Relaxed structures: CsSc3Au2Te6

Films of CsSc3Au2Te6 with (110) faces were cut to different thicknesses. Each has the bulk's composition, and bare surfaces. Indices refer to the conventional cell of the ordered crystal (C2/m). The in-plane lattice was held at the bulk's, and all atoms relaxed.

The (110) surface of CsSc3Au2Te6 (C2/m), 4.0 Å film, relaxed in LDA (VASP):
12
Lattice="10.3286 0 0 -3.0847 8.337 0 0 0 16.5265" pbc="T T F"
Te 6.416 0.649 6.397
Te 0.289 2.439 6.82
Te 3.783 5.175 7.401
Au 8.084 2.167 7.719
Sc 5.289 2.766 7.866
Sc 2.08 7.306 8.263
Cs 7.244 7.306 8.263
Sc 1.955 3.51 8.661
Au -0.84 4.109 8.808
Te 3.461 1.101 9.126
Te 6.954 3.837 9.707
Te 0.827 5.627 10.129

The (110) surface of CsSc3Au2Te6 (C2/m), 8.0 Å film, relaxed in LDA (VASP):
24
Lattice="10.3286 0 0 -3.0847 8.337 0 0 0 20.5414" pbc="T T F"
Te 6.274 0.526 6.157
Te 0.343 2.622 6.942
Au 8.135 1.897 7.294
Te 3.592 4.961 7.441
Sc 5.3 2.737 7.589
Cs 6.913 7.316 8.038
Sc 2.372 7.315 8.437
Te 3.675 1.108 9.049
Au -1.014 3.395 9.203
Sc 1.882 3.386 9.167
Te 6.71 3.868 9.661
Te 0.262 5.801 9.811
Te 3.897 7.781 10.73
Te 0.533 1.377 10.881
Au 8.258 1.85 11.339
Sc 5.362 1.859 11.375
Te 3.569 4.138 11.493
Sc 1.787 6.267 12.104
Cs 7.575 6.266 12.503
Sc 1.944 2.508 12.952
Te 3.652 0.284 13.101
Au -0.891 3.348 13.247
Te 6.9 2.623 13.6
Te 0.97 4.719 14.384

The (110) surface of CsSc3Au2Te6 (C2/m), 12.0 Å film, relaxed in LDA (VASP):
36
Lattice="10.3286 0 0 -3.0847 8.337 0 0 0 24.5564" pbc="T T F"
Te 6.352 0.512 6.181
Te 0.412 2.622 6.957
Au 8.169 1.965 7.296
Sc 5.27 2.688 7.548
Te 3.615 4.945 7.491
Cs 6.992 7.388 8.052
Sc 2.394 7.295 8.458
Te 3.611 1.078 9.001
Au -1.005 3.694 9.007
Sc 1.87 3.419 9.268
Te 6.679 3.889 9.592
Te 0.384 5.849 9.939
Te 3.976 7.824 10.669
Te 0.506 1.467 10.993
Au 8.192 2.064 11.03
Sc 5.324 1.809 11.268
Te 3.566 4.003 11.629
Sc 2.08 6.276 12.278
Cs 7.244 6.276 12.278
Te 3.678 0.212 12.928
Sc 1.919 2.405 13.289
Au 9.38 2.151 13.527
Te 6.738 2.748 13.563
Te 0.184 4.727 13.887
Te 3.775 6.702 14.617
Te 0.564 0.326 14.964
Sc 5.374 0.796 15.289
Au 8.249 0.521 15.549
Te 3.633 3.137 15.556
Sc 1.765 5.256 16.098
Cs 7.496 5.164 16.505
Sc 1.974 1.527 17.008
Te 0.544 7.607 17.066
Au 9.403 2.25 17.261
Te 6.832 1.592 17.599
Te 0.892 3.702 18.376
